Relaxed structures: VNbO4

In VNbO4, the spins of the V atoms were started parallel, alternating in sign from one plane of V to the next, or absent. Indices refer to the conventional cell of the ordered crystal (Cmmm). On the tetragonal axes of the simpler crystal in which V and Nb aren't told apart, (001) is of the type {001}, (010) is of the type {110} and (110) is of the type {100}. The atoms, the lattice and the sizes of the moments relaxed in each state.

VNbO4 (Cmmm), spins ferromagnetic, unstable to distortion according to a learned potential, relaxed in PBEsol:
{"group": "Cmmm", "cell": {"a": 6.569, "b": 6.663, "c": 2.949}, "sites": [["Nb", "2b", 0, 0.5, 0], ["O", "4g", 0.1963, 0, 0], ["O", "4j", 0, 0.2959, 0.5], ["V", "2d", 0, 0, 0.5]]}

VNbO4 (Cmmm), spins alternating (001) planes, relaxed in PBEsol:
{"group": "Cmmm", "cell": {"a": 6.562, "b": 6.645, "c": 2.953}, "sites": [["Nb", "2b", 0, 0.5, 0], ["O", "4g", 0.1957, 0, 0], ["O", "4j", 0, 0.2955, 0.5], ["V", "2d", 0, 0, 0.5]]}

VNbO4 (Cmmm), spins alternating (010) planes, relaxed in PBEsol:
{"group": "Cmmm", "cell": {"a": 6.564, "b": 6.672, "c": 2.952}, "sites": [["Nb", "2b", 0, 0.5, 0], ["O", "4g", 0.1958, 0, 0], ["O", "4j", 0, 0.2972, 0.5], ["V", "2d", 0, 0, 0.5]]}

VNbO4 (started in Cmmm), spins alternating (110) planes, relaxed in PBEsol:
{"group": "P2/m", "cell": {"a": 4.679, "b": 2.949, "c": 4.68, "beta": 90.8}, "sites": [["Nb", "1g", 0.5, 0, 0.5], ["O", "2m", 0.1968, 0, 0.1953], ["O", "2n", 0.2967, 0.5, 0.7031], ["V", "1b", 0, 0.5, 0]]}

VNbO4 (Cmmm), no spin, relaxed in PBEsol:
{"group": "Cmmm", "cell": {"a": 6.635, "b": 6.715, "c": 2.857}, "sites": [["Nb", "2b", 0, 0.5, 0], ["O", "4g", 0.1965, 0, 0], ["O", "4j", 0, 0.287, 0.5], ["V", "2d", 0, 0, 0.5]]}
